Er3Ni2O7 (Cmcm)

The starting structure is that of Ca3Mn2O7 (Cmcm), with Ca replaced by Er, and Mn replaced by Ni.

Method
VASP relaxed the atoms and the lattice in PBE+U, with PBE PAW potentials (O, Ni_pv, Er_3), a 520 eV cutoff, Gaussian smearing of 0.05 eV, U = 6.2 eV on Ni d and 4×4×4 k-points along the computed cell's own vectors. r2SCAN was run once at that geometry, with no U, from the same starting spins. The spins are collinear and spin–orbit coupling is left out, so no moment has an orbital part. An atom's moment is the part within a sphere round it, so the atoms' moments needn't add up to the cell's. In a test, such moments on V to Ni lay typically 0.2 to 0.4 μB from measured ordered moments. In a test, a search of spin orders like the one below ended with antiparallel spins for three in four known antiferromagnets, and with parallel ones for seven in eight ferromagnets.

Computing times, on virtual CPUs of a shared Intel Xeon server
Method | k-points | Work | Runs | Total CPU time
PBE+U (VASP) | 4×4×4 | 1 cell of 24 atoms, relaxed | 10 | 14 h
r2SCAN (VASP) | 4×4×4 | 1 cell of 24 atoms, fixed geometry | 1 | 2.3 h
A total includes any relaxation, mostly from another method's geometry, and further runs for band edges, spin states, other properties or references, whose cells and meshes can differ.

A machine-learned potential finds that the relaxed structure, once disturbed, distorts and gains about 60 meV per atom or more. The 4f electrons of Er are frozen in the core, as in Er³⁺, so no computed moment includes theirs. By Hund's rules the free ion has 9 μB, from spin and orbit together, and a crystal's field can lower that. In a metal, r2SCAN tends to overstate moments. The PBE+U formation energy is against the pure elements, each relaxed by the same method but with no U on Ni. It includes the fitted corrections of Wang et al. (2021) that the Materials Project uses: −0.687 eV for each O and −2.541 eV for each Ni. In a test on known compounds, such values lay typically 0.05 eV per atom from measured enthalpies, and over 0.18 in one case of ten. It doesn't show whether the crystal is stable against other compounds.

Structure
The crystal is orthorhombic, Cmcm (No. 63), with a = 19.293 Å, b = 5.504 Å, c = 5.235 Å. These and the sites are of the conventional cell, and the computed one has 24 atoms.

Element | Site | Position | Spin moment in PBE+U, without the 4f electrons of Er (μB) | Spin moment in r2SCAN, without the 4f electrons of Er (μB)
O | 8g | 0.2088, 0.3431, 1/4 | 0.02 | 0.04
O | 8e | 0.4219, 0, 0 | −0.04 | 0.02
O | 8e | 0.1289, 0, 0 | −0.06 | 0.03
O | 4c | 0, 0.1283, 1/4 | 0.00 | 0.08
Ni | 8g | 0.0998, 0.2400, 1/4 | 1.58 | 1.34
Er | 4c | 0, 0.7266, 1/4 | 0.01 | 0.01
Er | 8g | 0.3155, 0.2330, 1/4 | 0.01 | 0.01

Results
Net spin moment of the 24-atom cell, without the 4f electrons of Er: PBE+U gives 6.00 μB, r2SCAN gives 6.00 μB
Formation energy: PBE+U gives −2.849 eV/atom
Volume: PBE+U gives 11.58 Å³ per atom

In PBE+U the state given has parallel spins, and no gap or one of under 0.1 eV. Its spins started with sizes of 3 μB on Ni. The crystal was first relaxed from a start with parallel spins, and two other patterns of signs were then tried at that geometry. The first state is the one given. The nearest other had antiparallel spins that cancel, and lay 5 meV per atom of Ni above it. So small a difference leaves the true order open. The relaxation kept the symmetry of the atoms and their starting spins. Any distortions of under 0.02 Å were then averaged out.